Relaxed structures: MnVAs2

In MnVAs2, every As atom was replaced by P or Sb. Each began in the structure of MnVAs2, and the atoms and the lattice relaxed within its symmetry.

MnVAs2 (P-3m1), spin-polarized, unstable to distortion according to a learned potential, relaxed in PBEsol (Quantum ESPRESSO):
{"group": "P-3m1", "cell": {"a": 3.454, "c": 5.781}, "sites": [["As", "2d", "1/3", "2/3", 0.2412], ["Mn", "1a", 0, 0, 0], ["V", "1b", 0, 0, 0.5]]}

MnVP2 (P-3m1), held on the lattice of MnVAs2, spin-polarized, relaxed in PBEsol (Quantum ESPRESSO):
{"group": "P-3m1", "cell": {"a": 3.454, "c": 5.781}, "sites": [["Mn", "1a", 0, 0, 0], ["P", "2d", "1/3", "2/3", 0.2429], ["V", "1b", 0, 0, 0.5]]}
